Relaxed structures: LaIrCoO6

One point defect at a time was put into LaIrCoO6: O vacancy; Ir interstitial; H interstitial. The perfect cell has 27 atoms. Its lattice was held, and the atoms relaxed.

A neutral O vacancy in LaIrCoO6 (P312), 27-atom cell, spin-polarized, relaxed in r2SCAN:
26
Lattice="2.524 4.3717 -5.1924 2.524 -4.3717 -5.1924 -5.048 0 -5.1924" pbc="T T T"
O -0.913 -1.639 -11.897
O 1.824 -0.058 -11.939
La 5.006 0.002 -10.41
La 0.061 -0.079 -10.302
O -1.923 -0.034 -8.924
O 0.982 1.779 -8.939
O -1.558 2.732 -8.9
O -1.637 -2.749 -8.834
O 3.275 -0.076 -8.771
O 0.936 -1.509 -8.74
Co -2.565 -1.462 -7.867
Ir -2.53 1.436 -7.825
Ir 2.538 1.467 -7.811
Co 0.013 2.929 -7.826
Ir -0.034 -2.904 -7.746
Co 2.554 -1.448 -7.717
O -3.206 -0.06 -6.772
O -0.864 1.575 -6.83
O 1.541 2.784 -6.752
O 1.549 -2.657 -6.656
O -1.127 -1.684 -6.7
O 2.054 0.035 -6.643
La 0.002 -0.034 -5.213
O 0.963 -1.642 -3.714
O -1.85 0.032 -3.628
O 0.852 1.613 -3.611

A neutral O vacancy in LaIrCoO6 (P312), 27-atom cell, spin-polarized, relaxed in PBEsol:
26
Lattice="2.5225 4.3691 -5.106 2.5225 -4.3691 -5.106 -5.045 0 -5.106" pbc="T T T"
O -0.926 -1.645 -11.691
O 1.827 -0.087 -11.727
La 0.059 -0.064 -10.136
O -1.915 -0.057 -8.785
O 0.996 1.799 -8.799
O -1.528 2.722 -8.779
O -1.66 -2.751 -8.662
O 0.934 -1.474 -8.583
O 3.277 -0.076 -8.618
Co -2.596 -1.469 -7.729
Ir -2.528 1.43 -7.708
Ir 2.555 1.479 -7.68
Co 0.023 2.928 -7.701
Ir -0.039 -2.902 -7.603
Co 2.551 -1.451 -7.58
O -3.215 -0.078 -6.659
O -0.841 1.572 -6.724
O -1.164 -1.678 -6.566
O 1.539 2.783 -6.643
O 1.555 -2.638 -6.53
O 2.094 0.038 -6.526
La -0.031 -0.022 -5.144
La 2.508 4.365 -5.116
O 0.982 -1.649 -3.675
O -1.865 0.024 -3.588
O 0.826 1.619 -3.566

A neutral Ir interstitial in LaIrCoO6 (P312), 27-atom cell, spin-polarized, relaxed in r2SCAN:
{"group": "R32", "cell": {"a": 8.743, "c": 15.577}, "sites": [["Co", "9e", 0, 0.3311, 0.5], ["Ir", "3b", 0, 0, 0.5], ["Ir", "9e", 0, 0.6565, 0.5], ["La", "3a", 0, 0, 0], ["La", "6c", 0, 0, 0.3119], ["O", "18f", 0.0702, 0.5218, 0.4274], ["O", "18f", 0.0972, 0.5463, 0.7728], ["O", "18f", 0.1041, 0.5495, 0.0989]]}

A neutral Ir interstitial in LaIrCoO6 (P312), 27-atom cell, spin-polarized, relaxed in PBEsol:
{"group": "R32", "cell": {"a": 8.738, "c": 15.318}, "sites": [["Co", "9e", 0, 0.3317, 0.5], ["Ir", "3b", 0, 0, 0.5], ["Ir", "9e", 0, 0.6575, 0.5], ["La", "3a", 0, 0, 0], ["La", "6c", 0, 0, 0.31], ["O", "18f", 0.0688, 0.5205, 0.4266], ["O", "18f", 0.0978, 0.5446, 0.7726], ["O", "18f", 0.105, 0.5495, 0.0983]]}

A neutral H interstitial in LaIrCoO6 (P312), 27-atom cell, spin-polarized, relaxed in r2SCAN:
28
Lattice="2.524 4.3717 -5.1924 2.524 -4.3717 -5.1924 -5.048 0 -5.1924" pbc="T T T"
O -0.968 -1.584 -11.923
O 1.919 0.034 -11.851
O -0.884 1.716 -11.925
La -0.13 0.098 -10.434
H 2.645 -0.113 -9.764
O 3.21 -0.039 -8.971
O 0.976 -1.559 -8.858
O -1.888 0.012 -8.873
O 0.884 1.715 -8.874
O -1.602 -2.703 -8.834
O -1.563 2.851 -8.821
Ir 0.02 -2.865 -7.781
Co -2.501 -1.425 -7.808
Co 2.521 -1.449 -7.788
Ir -2.498 1.51 -7.805
Ir 2.486 1.544 -7.796
Co 0.008 2.979 -7.773
O -0.947 -1.551 -6.759
O 1.889 0.018 -6.778
O -0.884 1.682 -6.759
O 1.627 -2.671 -6.714
O -3.064 0 -6.738
O 1.552 2.82 -6.706
La -4.804 0.061 -5.278
La 0.018 0.025 -5.214
O 0.963 -1.541 -3.633
O -1.863 0.018 -3.642
O 0.898 1.629 -3.611

A neutral H interstitial in LaIrCoO6 (P312), 27-atom cell, spin-polarized, relaxed in PBEsol:
28
Lattice="2.5225 4.3691 -5.106 2.5225 -4.3691 -5.106 -5.045 0 -5.106" pbc="T T T"
O -0.983 -1.562 -11.738
O -0.888 1.699 -11.738
O 1.955 0.015 -11.566
La -0.118 0.076 -10.268
H 2.632 -0.092 -9.718
O 3.174 -0.033 -8.877
O -1.607 -2.701 -8.679
O 0.98 -1.57 -8.726
O -1.884 -0.008 -8.728
O 0.867 1.743 -8.728
O -1.536 2.868 -8.663
Co -2.501 -1.431 -7.68
Co 2.508 -1.443 -7.675
Ir -2.498 1.508 -7.674
Ir 2.478 1.533 -7.688
Ir 0.029 -2.862 -7.621
Co 0.015 2.979 -7.617
O 1.893 0.01 -6.676
O 1.649 -2.64 -6.577
O -0.969 -1.547 -6.62
O -3.074 -0.02 -6.626
O -0.883 1.692 -6.62
O 1.554 2.802 -6.581
La -4.798 0.059 -5.164
La 0.006 0.039 -5.116
O 0.982 -1.558 -3.592
O -1.853 0.007 -3.556
O 0.889 1.646 -3.573
